Relaxed structures: GaAs

A uniaxial stress strained GaAs along [11-20]. Positive strain is tensile. The atoms and the rest of the lattice relaxed, so that the only stress is the imposed one.

GaAs (P63mc), +1.2% uniaxial strain along [11-20], relaxed in PBE (GPAW):
{"group": "Cmc2_1", "cell": {"a": 4.115, "b": 7.017, "c": 6.687}, "sites": [["As", "4a", 0, 0.3313, 0.6256], ["Ga", "4a", 0, 0.3338, 0.0004]]}

GaAs (P63mc), +1.2% uniaxial strain along [11-20], relaxed in PBEsol (VASP):
{"group": "Cmc2_1", "cell": {"a": 4.039, "b": 6.888, "c": 6.567}, "sites": [["As", "4a", 0, 0.3313, 0.6256], ["Ga", "4a", 0, 0.3337, 0.0004]]}

GaAs (P63mc), +2.4% uniaxial strain along [11-20], relaxed in PBE (GPAW):
{"group": "Cmc2_1", "cell": {"a": 4.164, "b": 6.991, "c": 6.68}, "sites": [["As", "4a", 0, 0.3292, 0.6253], ["Ga", "4a", 0, 0.3342, 0.0007]]}

GaAs (P63mc), +2.4% uniaxial strain along [11-20], relaxed in PBEsol (VASP):
{"group": "Cmc2_1", "cell": {"a": 4.087, "b": 6.861, "c": 6.557}, "sites": [["As", "4a", 0, 0.3291, 0.6252], ["Ga", "4a", 0, 0.3343, 0.0008]]}

GaAs (P63mc), +3.6% uniaxial strain along [11-20], relaxed in PBE (GPAW):
{"group": "Cmc2_1", "cell": {"a": 4.213, "b": 6.966, "c": 6.671}, "sites": [["As", "4a", 0, 0.327, 0.625], ["Ga", "4a", 0, 0.3348, 0.001]]}

GaAs (P63mc), +3.6% uniaxial strain along [11-20], relaxed in PBEsol (VASP):
{"group": "Cmc2_1", "cell": {"a": 4.135, "b": 6.835, "c": 6.546}, "sites": [["As", "4a", 0, 0.3268, 0.6249], ["Ga", "4a", 0, 0.3349, 0.0011]]}

GaAs (P63mc), +3.6% uniaxial strain along [11-20], relaxed in r2SCAN (VASP):
{"group": "Cmc2_1", "cell": {"a": 4.137, "b": 6.842, "c": 6.558}, "sites": [["As", "4a", 0, 0.3278, 0.6251], ["Ga", "4a", 0, 0.3341, 0.0009]]}

GaAs (P63mc), +3.6% uniaxial strain along [11-20], relaxed in LDA (SIESTA):
{"group": "Cmc2_1", "cell": {"a": 4.124, "b": 6.815, "c": 6.527}, "sites": [["As", "4a", 0, 0.3267, 0.6249], ["Ga", "4a", 0, 0.335, 0.0011]]}

GaAs (P63mc), +3.6% uniaxial strain along [11-20], other dimensions held, relaxed in PBE (GPAW):
{"group": "Cmc2_1", "cell": {"a": 4.213, "b": 7.043, "c": 6.698}, "sites": [["As", "4a", 0, 0.3289, 0.6249], ["Ga", "4a", 0, 0.3343, 0.0011]]}

GaAs (P63mc), +3.6% uniaxial strain along [11-20], other dimensions held, relaxed in PBEsol (VASP):
{"group": "Cmc2_1", "cell": {"a": 4.135, "b": 6.913, "c": 6.578}, "sites": [["As", "4a", 0, 0.3287, 0.6248], ["Ga", "4a", 0, 0.3344, 0.0012]]}
